Crystal record: CeMnNiGe2 (I-4m2)

CeMnNiGe2 was built from CeFe2Ge2 (I4/mmm) by replacing 50% of the Fe by Mn in an ordered pattern, then replacing Fe by Ni.

PBEsol: plane-wave DFT (VASP), gave the structure
r2SCAN+SOC: meta-GGA DFT (VASP), at the PBEsol geometry
MACE-MPA-0: machine-learned potential, relaxed for itself

Computing times, on virtual CPUs of a shared Intel Xeon server
Method | k-points | One run
PBEsol (VASP) | 9×9×9 | 76 s on 8 CPUs
r2SCAN+SOC (VASP) | 9×9×9 | 19 min on 16 CPUs
r2SCAN (VASP) | 9×9×9 | 2.8 min on 16 CPUs
MS-PBEl (VASP) | 9×9×9 | 3.2 min on 16 CPUs
MACE-MPA-0 | n/a | under 1 s on 1 CPU
One run is the wall time to compute the 5-atom cell from scratch, at fixed geometry with those k-points, plus any analysis of its bands, orbitals and charges, which differs between methods.

The formation energy's elemental references include antiferromagnetic fcc Mn. The density of states is a broadened average over interpolated bands, and can be 20% or more from the value at the Fermi level itself. The spins were started parallel, and another order may lie lower. A review of the runs doubts the density of states from PBEsol (VASP), LDA (GPAW), r2SCAN (VASP) and MS-PBEl (VASP), as the average over energy may be far from the value at the Fermi level itself, and can even change the other way.

Property | PBEsol | r2SCAN+SOC | MACE-MPA-0
Formation energy (eV/atom) | −0.538 | n/a | −0.551
Spin moment per atom (μB) | 0.74 | 0.92 | n/a
Volume per atom (Å³) | 16.69 | n/a | 17.47
Bulk modulus (GPa) | n/a | n/a | 85
Density of states at E_F (states/eV per atom) | 1.49 | 1.13 | n/a

It has no band gap in PBEsol, and the states at the Fermi level are mainly Ce f. In GPAW, PBEsol gives a density of states at E_F of 1.62 states/eV per atom. LDA in the program GPAW disagrees on the density of states at E_F, giving 1.89 states/eV per atom. The hybrid HSE06 in the program VASP has no result, as it failed a test of convergence.

At 0 K, MACE-MPA-0 finds no imaginary vibration in a supercell of 40 atoms.

Tetragonal, I-4m2 (No. 119), with a = 4.062 Å, c = 10.116 Å
Mn 2c (0, 1/2, 1/4)
Ni 2d (1/2, 0, 1/4)
Ge 4e (0, 0, 0.3760)
Ce 2a (0, 0, 0)